Mg4CuAg3Sb4 (P-43m)

This crystal was modelled from MgAgSb (F-43m) by replacing 25% of the Ag by Cu in an ordered pattern.

How was it computed?
We optimised the atoms and lattice with plane-wave r2SCAN in VASP, keeping the symmetry. For comparison we relaxed it with PBEsol (VASP).

Computing times, on virtual CPUs of a shared Intel Xeon server
Method | k-points | One run
r2SCAN (VASP) | 5×5×5 | 3.3 min on 2 CPUs
PBEsol (VASP) | 5×5×5 | 87 s on 1 CPU
HSE06 (VASP) | 6×6×6 | 21 min on 16 CPUs
One run is the wall time to compute the 12-atom cell from scratch, at fixed geometry with those k-points, plus any analysis of its bands, orbitals and charges, which differs between methods. HSE06 (VASP) takes its exact exchange from every second k-point along each axis.

The thermal expansion is from quasi-harmonic theory to first order, for the perfect crystal. Against 74 measured crystals, r2SCAN's mean coefficient was typically 10% off, and one time in ten 30% or more. PBEsol's was no worse, at 9% and 21%. The phonons were computed in supercells, with k-meshes of their own and a smearing of 0.3 eV. The learned potential's expansion is only a rough guide: typically 10% off PBEsol's, and at times a third or more. A metal's electrons add a small part, which the learned potential leaves out. The heat capacity is that of harmonic phonons and any free electrons at the static lattice, with the work of expansion. Against 65 measured crystals, the heat capacity in r2SCAN or PBEsol was typically 1.5% off, and one time in ten 5% or more.

Where are the atoms?
data_Mg4CuAg3Sb4
_symmetry_space_group_name_H-M 'P-43m'
_symmetry_Int_Tables_number 215
_cell_length_a 6.429
_cell_length_b 6.429
_cell_length_c 6.429
_cell_angle_alpha 90
_cell_angle_beta 90
_cell_angle_gamma 90
loop_
_atom_site_label
_atom_site_fract_x
_atom_site_fract_y
_atom_site_fract_z
Mg1 0.2553 0.2553 0.7447
Cu1 0.5 0.5 0.5
Ag1 0 0 0.5
Sb1 0.2585 0.2585 0.2585

What does the calculation predict?
Property | r2SCAN | PBEsol
Formation energy (eV/atom) | −0.284 | −0.261
Volume per atom (Å³) | 22.15 | 21.82
Mean linear thermal expansion coefficient at 300 K (10⁻⁶/K) | 16.9 | 16.1
Heat capacity at constant pressure at 300 K (J/(K·mol of atoms)) | 24.7 | 24.7

It has no band gap in r2SCAN. It has none in HSE06 either.

What is known of its stability?
At 0 K, r2SCAN finds no imaginary vibration at the zone centre.